Trigonal NiPb4 from first principles

NiPb4 was derived from IrSn4 (P3121) by replacing Ir by Ni, then replacing Sn by Pb.

How was it computed?
r2SCAN: meta-GGA DFT (our DFT code), gave the structure
HSE06: hybrid DFT (our DFT code), relaxed for itself
PBEsol: plane-wave DFT (our DFT code), relaxed for itself
SevenNet-l3i5: machine-learned potential, relaxed for itself

Computing times, on virtual CPUs of a shared AMD EPYC server
Method | k-points | One run
r2SCAN (our DFT code) | 6×6×4 | 1.9 min on 2 CPUs
r2SCAN (VASP) | 6×6×4 | not given
PBEsol (our DFT code) | 6×6×4 | 2.3 min on 1 CPU
r2SCAN (our DFT code, second run) | 6×6×4 | 74 s on 2 CPUs
HSE06 (our DFT code) | 6×6×4 | 1.7 min on 16 CPUs
SevenNet-l3i5 | n/a | under 1 s on 1 CPU
One run is the wall time to compute the 15-atom cell from scratch, at fixed geometry with those k-points, plus any analysis of its bands, orbitals and charges, which differs between methods.

The properties listed below are for a state with no moment on Ni. HSE06 tends to make a metal's bands too wide and its moments too large, so a GGA is often nearer to measurement. The density of states is a broadened average over interpolated bands, and can be 20% or more from the value at the Fermi level itself.

Where are the atoms?
The crystal is trigonal, P3121 (No. 152), with a = 7.050 Å, c = 9.066 Å. Its sites are Pb 3b (0, 0.1189, 0.167), 3b (0, 0.6544, 0.167), 6c (0.5098, 0.2491, 0.090); Ni 3a (0.2992, 0, 1/3).

What does the calculation predict?
Property | Method and value
Formation energy (eV/atom) | r2SCAN gives 0.059, HSE06 gives 0.048, PBEsol gives 0.059, SevenNet-l3i5 gives 0.040
Volume per atom (Å³) | r2SCAN gives 26.01, HSE06 gives 25.82, PBEsol gives 25.24, SevenNet-l3i5 gives 27.11
Bulk modulus (GPa) | SevenNet-l3i5 gives 36
Density of states within 0.4 eV of E_F (states/eV per atom) | r2SCAN gives 0.50, HSE06 gives 0.43, PBEsol gives 0.51

It has no band gap in r2SCAN, and the states at the Fermi level are mainly Pb p and Ni d. It has none in HSE06 either.

What is known of its stability?
At 0 K, SevenNet-l3i5 finds no imaginary vibration in a supercell of 60 atoms. In r2SCAN it is unstable against its elements.